Relaxed structures: InGa2PAs2

Biaxial strain was applied to InGa2PAs2 in the (001) plane. Positive strain is tensile. Indices refer to the conventional cell of the ordered crystal (Imm2). On the tetragonal axes of the simpler crystal in which P and As aren't told apart, (001) is of the type {001}. The atoms and the rest of the lattice relaxed, so that the only stress is the imposed one.

InGa2PAs2 (Imm2), -1% biaxial strain in the (001) plane, relaxed in PBEsol (VASP):
{"group": "Imm2", "cell": {"a": 3.996, "b": 4.013, "c": 17.422}, "sites": [["As", "2a", 0, 0, 0.4095], ["As", "2a", 0, 0, 0.748], ["Ga", "2b", 0, 0.5, 0.3293], ["Ga", "2b", 0, 0.5, 0.667], ["In", "2b", 0, 0.5, 0.004], ["P", "2a", 0, 0, 0.0922]]}

InGa2PAs2 (Imm2), -2% biaxial strain in the (001) plane, relaxed in PBEsol (VASP):
{"group": "Imm2", "cell": {"a": 3.956, "b": 3.972, "c": 17.584}, "sites": [["As", "2a", 0, 0, 0.4094], ["As", "2a", 0, 0, 0.748], ["Ga", "2b", 0, 0.5, 0.3293], ["Ga", "2b", 0, 0.5, 0.667], ["In", "2b", 0, 0.5, 0.004], ["P", "2a", 0, 0, 0.0923]]}

InGa2PAs2 (Imm2), -3% biaxial strain in the (001) plane, relaxed in PBEsol (VASP):
{"group": "Imm2", "cell": {"a": 3.916, "b": 3.932, "c": 17.744}, "sites": [["As", "2a", 0, 0, 0.4094], ["As", "2a", 0, 0, 0.748], ["Ga", "2b", 0, 0.5, 0.3294], ["Ga", "2b", 0, 0.5, 0.667], ["In", "2b", 0, 0.5, 0.004], ["P", "2a", 0, 0, 0.0923]]}

InGa2PAs2 (Imm2), -3% biaxial strain in the (001) plane, other dimensions held, relaxed in PBEsol (VASP):
{"group": "Imm2", "cell": {"a": 3.916, "b": 3.932, "c": 17.257}, "sites": [["As", "2a", 0, 0, 0.4092], ["As", "2a", 0, 0, 0.748], ["Ga", "2b", 0, 0.5, 0.3293], ["Ga", "2b", 0, 0.5, 0.667], ["In", "2b", 0, 0.5, 0.0041], ["P", "2a", 0, 0, 0.0925]]}
